Relaxed structures: BGe11N16

A second B atom was put on Ge sites at different distances from the first, in B-doped Ge3N4. All runs used one cell of 28 atoms, in which the atoms and the lattice relaxed.

BGe11N16 (P1), spin-polarized, relaxed in r2SCAN:
28
Lattice="-0.0029 0.0205 5.8428 8.116 0.0371 -0.0039 -4.0259 7.0073 0.0263" pbc="T T T"
Ge 1.437 3.58 0.02
N 0.039 4.69 0.418
N 8.05 0.045 1.166
Ge 1.704 0.533 1.199
Ge 6.648 1.253 1.168
Ge 3.753 5.24 1.181
N 5.029 0.399 1.315
N 1.816 2.367 1.337
N 5.308 4.326 1.328
N 2.761 4.812 2.643
N -1.277 2.234 2.677
Ge 2.434 3.028 2.938
N -1.555 7.005 2.878
Ge 4.238 0.599 2.974
Ge 5.513 3.533 2.971
N 4.092 2.396 3.359
Ge -0.268 1.75 4.109
Ge 2.785 5.862 4.116
N -3.828 6.944 4.144
N -2.269 4.81 4.231
B -2.301 6.397 4.17
N 1.214 2.78 4.252
N 1.192 6.766 4.292
N -1.283 2.283 5.549
N -1.562 6.921 5.505
N 2.816 4.77 5.569
Ge -1.626 4.095 5.803
Ge 0.216 6.477 5.822

BGe11N16 (P1), spin-polarized, relaxed in PBEsol:
28
Lattice="-0.0047 0.021 5.8536 8.1245 0.0417 -0.0064 -4.0261 7.0125 0.0283" pbc="T T T"
Ge 1.438 3.577 0.018
N 0.044 4.696 0.427
N 8.056 0.05 1.165
Ge 1.705 0.524 1.206
Ge 6.656 1.261 1.166
Ge 3.754 5.25 1.181
N 5.033 0.405 1.316
N 1.818 2.363 1.339
N 5.319 4.342 1.33
N 2.758 4.816 2.644
N -1.278 2.239 2.682
Ge 2.434 3.026 2.943
N -1.554 7.02 2.898
Ge 4.246 0.601 2.979
Ge 5.519 3.543 2.974
N 4.1 2.403 3.374
Ge -0.268 1.733 4.116
Ge 2.807 5.873 4.123
N -3.824 6.945 4.148
N -2.279 4.826 4.238
B -2.318 6.415 4.179
N 1.213 2.778 4.259
N 1.21 6.785 4.304
N -1.566 6.916 5.514
N -1.284 2.293 5.556
N 2.822 4.766 5.573
Ge -1.627 4.109 5.812
Ge 0.223 6.487 5.829

BGe11N16 (P1), spin-polarized, relaxed in r2SCAN+D3(BJ)-ATM:
28
Lattice="-0.0028 0.0208 5.8315 8.0997 0.038 -0.0037 -4.0169 6.9934 0.0266" pbc="T T T"
Ge 1.436 3.572 0.022
N 0.041 4.68 0.426
N 8.033 0.047 1.162
Ge 1.701 0.531 1.197
Ge 6.634 1.252 1.165
Ge 3.746 5.23 1.177
N 5.017 0.401 1.315
N 1.815 2.361 1.335
N 5.299 4.319 1.327
N 2.749 4.805 2.633
N -1.271 2.233 2.668
Ge 2.429 3.023 2.934
N -1.55 6.989 2.872
Ge 4.229 0.599 2.971
Ge 5.504 3.527 2.968
N 4.085 2.394 3.361
Ge -0.267 1.746 4.1
Ge 2.78 5.851 4.106
N -3.82 6.93 4.134
N 1.211 2.776 4.245
N -2.262 4.802 4.224
B -2.295 6.385 4.161
N 1.192 6.754 4.286
N -1.286 2.278 5.534
N -1.557 6.911 5.492
N 2.817 4.755 5.553
Ge -1.621 4.087 5.794
Ge 0.217 6.465 5.813

BGe5N8 (P1), close pair, spin-polarized, relaxed in r2SCAN:
28
Lattice="0.0308 0.0478 5.7809 8.0177 0.0345 0.0431 -3.9789 6.9436 0.0358" pbc="T T T"
Ge 1.344 3.545 0.06
N -0.18 4.565 0.274
Ge 3.809 5.169 1.146
N 7.948 0.05 1.186
Ge 1.671 0.549 1.249
Ge 6.553 1.263 1.162
N 5.411 4.269 1.215
N 4.973 0.327 1.326
N 1.766 2.372 1.381
N -1.218 2.203 2.642
N 2.852 4.778 2.647
Ge 2.441 3.025 2.943
Ge 5.535 3.527 2.936
N -1.523 6.92 2.902
Ge 4.201 0.587 2.967
N 4.104 2.398 3.312
Ge -0.273 1.775 4.117
Ge 2.784 5.837 4.105
N 1.223 2.777 4.237
B -2.266 6.461 4.223
N -3.772 6.915 4.162
N 1.192 6.706 4.292
N -2.154 4.716 4.378
N 2.457 0.059 5.436
N -1.3 2.439 5.515
N 2.774 4.743 5.559
B -1.548 3.987 5.764
Ge 0.18 6.408 5.794

BGe5N8 (P1), close pair, spin-polarized, relaxed in PBEsol:
28
Lattice="0.0301 0.0464 5.7826 8.034 0.0512 0.0419 -3.9724 6.9191 0.0347" pbc="T T T"
Ge 1.349 3.53 0.065
N -0.184 4.554 0.273
Ge 3.822 5.157 1.135
N 7.956 0.068 1.17
Ge 1.674 0.531 1.25
Ge 6.562 1.291 1.156
N 5.446 4.296 1.229
N 4.984 0.343 1.324
N 1.765 2.358 1.392
N -1.215 2.208 2.642
N 2.831 4.775 2.624
Ge 2.453 3.016 2.95
N -1.506 6.889 2.904
Ge 4.213 0.599 2.969
Ge 5.569 3.574 2.975
N 4.129 2.414 3.318
Ge -0.268 1.755 4.115
Ge 2.809 5.818 4.099
N 1.232 2.756 4.245
B -2.244 6.358 4.229
N -3.751 6.867 4.155
N 1.224 6.709 4.298
N -2.135 4.724 4.394
N 2.462 0.06 5.427
N -1.309 2.449 5.502
N 2.782 4.718 5.552
B -1.574 4.003 5.743
Ge 0.201 6.4 5.789

BGe5N8 (P1), close pair, spin-polarized, relaxed in r2SCAN+D3(BJ)-ATM (doubtful):
28
Lattice="0.0311 0.0507 5.7689 8.0042 0.0335 0.0435 -3.973 6.931 0.039" pbc="T T T"
Ge 1.337 3.54 0.063
N -0.178 4.557 0.287
Ge 3.799 5.161 1.143
N 7.934 0.052 1.181
Ge 1.67 0.548 1.246
Ge 6.54 1.263 1.159
N 5.403 4.267 1.214
N 4.963 0.33 1.325
N 1.768 2.366 1.379
N -1.214 2.205 2.635
N 2.843 4.77 2.641
Ge 2.435 3.019 2.94
Ge 5.523 3.521 2.932
N -1.52 6.901 2.897
Ge 4.193 0.586 2.965
N 4.096 2.395 3.315
Ge -0.273 1.774 4.108
Ge 2.777 5.827 4.097
N 1.222 2.769 4.232
B -2.265 6.448 4.215
N -3.767 6.904 4.154
N 1.192 6.699 4.291
N -2.153 4.712 4.368
N 2.454 0.06 5.423
N -1.301 2.44 5.502
N 2.773 4.73 5.545
B -1.537 3.987 5.756
Ge 0.18 6.392 5.79

BGe5N8 (Cc), middle pair, spin-polarized, relaxed in r2SCAN:
{"group": "Cc", "cell": {"a": 7.917, "b": 13.944, "c": 5.776, "beta": 90.86}, "sites": [["B", "4a", 0.1705, 0.0847, 0.7084], ["Ge", "4a", 0.0577, 0.1164, 0.2025], ["Ge", "4a", 0.2061, 0.2815, 0.5091], ["Ge", "4a", 0.2894, 0.4518, 0.1988], ["Ge", "4a", 0.3237, 0.2417, 0.9924], ["Ge", "4a", 0.4584, 0.0402, 0.9962], ["N", "4a", 0.0006, 0.334, 0.5816], ["N", "4a", 0.0156, 0.0139, 0.7019], ["N", "4a", 0.1624, 0.1492, 0.9324], ["N", "4a", 0.1657, 0.1499, 0.4846], ["N", "4a", 0.178, 0.4987, 0.9474], ["N", "4a", 0.2655, 0.3226, 0.2229], ["N", "4a", 0.343, 0.0277, 0.7185], ["N", "4a", 0.3636, 0.3111, 0.7303]]}

BGe5N8 (Cc), middle pair, spin-polarized, relaxed in PBEsol (doubtful):
{"group": "Cc", "cell": {"a": 7.923, "b": 13.988, "c": 5.773, "beta": 90.72}, "sites": [["B", "4a", 0.3284, 0.4151, 0.7932], ["Ge", "4a", 0.0426, 0.4604, 0.5045], ["Ge", "4a", 0.1749, 0.2583, 0.5078], ["Ge", "4a", 0.2099, 0.0484, 0.3025], ["Ge", "4a", 0.2948, 0.2188, 0.9908], ["Ge", "4a", 0.4414, 0.3837, 0.2945], ["N", "4a", 0.1364, 0.1888, 0.7707], ["N", "4a", 0.1573, 0.4717, 0.7824], ["N", "4a", 0.2357, 0.1774, 0.278], ["N", "4a", 0.3218, 0.0013, 0.554], ["N", "4a", 0.336, 0.3516, 0.5676], ["N", "4a", 0.3379, 0.3491, 0.013], ["N", "4a", 0.4831, 0.4858, 0.7984], ["N", "4a", 0.4997, 0.165, 0.9153]]}

BGe5N8 (Cc), middle pair, spin-polarized, relaxed in r2SCAN+D3(BJ)-ATM:
{"group": "Cc", "cell": {"a": 7.9, "b": 13.917, "c": 5.765, "beta": 90.87}, "sites": [["B", "4a", 0.3294, 0.4153, 0.7918], ["Ge", "4a", 0.0416, 0.4598, 0.5034], ["Ge", "4a", 0.1764, 0.2583, 0.5074], ["Ge", "4a", 0.2107, 0.0482, 0.3015], ["Ge", "4a", 0.2939, 0.2185, 0.9906], ["Ge", "4a", 0.442, 0.3837, 0.2978], ["N", "4a", 0.1362, 0.1888, 0.7694], ["N", "4a", 0.1571, 0.4723, 0.7812], ["N", "4a", 0.2351, 0.1774, 0.2771], ["N", "4a", 0.3222, 0.0016, 0.5533], ["N", "4a", 0.3336, 0.3502, 0.0158], ["N", "4a", 0.338, 0.3505, 0.5682], ["N", "4a", 0.4844, 0.486, 0.7986], ["N", "4a", 0.4995, 0.166, 0.9168]]}

BGe5N8 (P1), far pair, spin-polarized, relaxed in r2SCAN:
28
Lattice="-0.0411 0.0463 5.7921 8.0067 0.0384 -0.0567 -3.9701 6.9037 0.0837" pbc="T T T"
N 0.221 4.449 0.244
Ge 1.655 0.62 1.142
Ge 3.666 5.136 1.143
Ge 6.548 1.22 1.168
N 1.71 2.496 1.175
N 3.96 6.943 1.157
N 4.954 0.339 1.333
N 5.291 4.326 1.305
N 2.687 4.79 2.624
N -1.22 2.241 2.694
N 2.362 0.112 2.813
Ge 4.126 0.609 2.948
Ge 2.291 3.035 2.88
Ge 5.44 3.51 2.928
N 3.985 2.409 3.25
Ge 2.725 5.749 4.14
Ge -0.27 1.742 4.178
N -2.227 4.772 4.231
B -2.315 6.35 4.173
N -3.811 6.848 4.209
N 1.151 6.683 4.304
N 1.199 2.842 4.385
N 6.565 2.252 5.447
N 2.659 4.575 5.544
N -1.544 6.827 5.524
B 1.494 3.568 5.749
Ge -1.627 4.012 5.777
Ge 0.216 6.373 5.821

BGe5N8 (P1), far pair, spin-polarized, relaxed in PBEsol:
28
Lattice="-0.0442 0.0498 5.7918 8.0069 0.0467 -0.061 -3.9632 6.9146 0.09" pbc="T T T"
N 0.241 4.452 0.269
Ge 1.659 0.618 1.134
Ge 3.669 5.149 1.134
N 3.963 6.963 1.148
Ge 6.539 1.236 1.156
N 1.705 2.5 1.165
N 4.946 0.353 1.334
N 5.301 4.35 1.304
N 2.678 4.802 2.613
N -1.22 2.248 2.692
N 2.357 0.128 2.824
Ge 2.279 3.038 2.875
Ge 5.443 3.533 2.933
Ge 4.13 0.621 2.958
N 3.984 2.429 3.255
Ge 2.733 5.765 4.134
Ge -0.27 1.742 4.179
N -2.232 4.792 4.238
B -2.308 6.362 4.184
N -3.8 6.855 4.215
N 1.174 6.723 4.323
N 1.204 2.839 4.387
N 6.551 2.277 5.431
N 2.653 4.58 5.535
N -1.537 6.822 5.525
B 1.469 3.589 5.749
Ge -1.594 4.04 5.785
Ge 0.231 6.357 5.837

BGe5N8 (P1), far pair, spin-polarized, relaxed in r2SCAN+D3(BJ)-ATM:
28
Lattice="-0.0413 0.0474 5.7809 7.9891 0.0394 -0.0571 -3.9606 6.8912 0.0851" pbc="T T T"
N 0.224 4.44 0.25
Ge 1.652 0.619 1.139
Ge 3.658 5.127 1.139
Ge 6.532 1.22 1.165
N 1.707 2.49 1.173
N 3.951 6.932 1.153
N 4.941 0.342 1.333
N 5.281 4.323 1.306
N 2.672 4.785 2.614
N -1.214 2.241 2.686
N 2.357 0.111 2.807
Ge 4.116 0.61 2.946
Ge 2.284 3.03 2.875
Ge 5.429 3.506 2.926
N 3.977 2.408 3.251
Ge 2.72 5.737 4.131
Ge -0.27 1.739 4.17
N -2.219 4.766 4.225
B -2.308 6.34 4.166
N -3.802 6.835 4.201
N 1.15 6.672 4.299
N 1.195 2.837 4.377
N 6.545 2.251 5.434
N 2.659 4.561 5.529
N -1.54 6.819 5.513
B 1.494 3.56 5.738
Ge -1.622 4.006 5.768
Ge 0.216 6.363 5.815
